Relaxed structures: Fe4As2O11

In Fe4As2O11, a fraction x of the As atoms was replaced by P. Every composition used one cell of 17 atoms with 2 of these sites, and the atoms and the lattice relaxed.

Fe4AsPO11 (P1), spin-polarized, not the ground state, relaxed in PBEsol (VASP):
17
Lattice="4.9841 0.0027 -0.0287 -0.9249 6.2816 0.016 -1.8569 -2.3738 5.8531" pbc="T T T"
O -0.91 6.2 0.027
Fe -0.171 4.601 0.14
O 0.773 2.865 0.274
O 1.421 5.205 1.159
O 3.128 1.555 1.482
Fe 2.265 3.383 1.545
As 2.365 0.232 2.278
O -1.023 4.087 2.325
O 0.782 0.685 2.664
O 1.235 3.32 3.163
P -0.199 3.68 3.574
O 3.233 -0.224 3.689
O -0.859 2.456 4.277
Fe -0.011 0.557 4.396
O 0.775 -1.392 4.553
Fe 2.424 -0.788 5.633
O 1.464 1.142 5.559

Fe4P2O11 (P-1), spin-polarized, not the ground state, relaxed in PBEsol (VASP):
{"group": "P-1", "cell": {"a": 4.962, "b": 6.275, "c": 6.53, "alpha": 108.56, "beta": 106.79, "gamma": 98.69}, "sites": [["Fe", "2i", 0.1139, 0.75, 0.0252], ["Fe", "2i", 0.3352, 0.3647, 0.7372], ["O", "1a", 0, 0, 0], ["O", "2i", 0.0914, 0.7965, 0.3932], ["O", "2i", 0.2251, 0.6674, 0.7336], ["O", "2i", 0.2556, 0.4645, 0.0435], ["O", "2i", 0.4119, 0.2706, 0.4558], ["O", "2i", 0.4623, 0.0762, 0.7838], ["P", "2i", 0.3412, 0.8157, 0.6102]]}
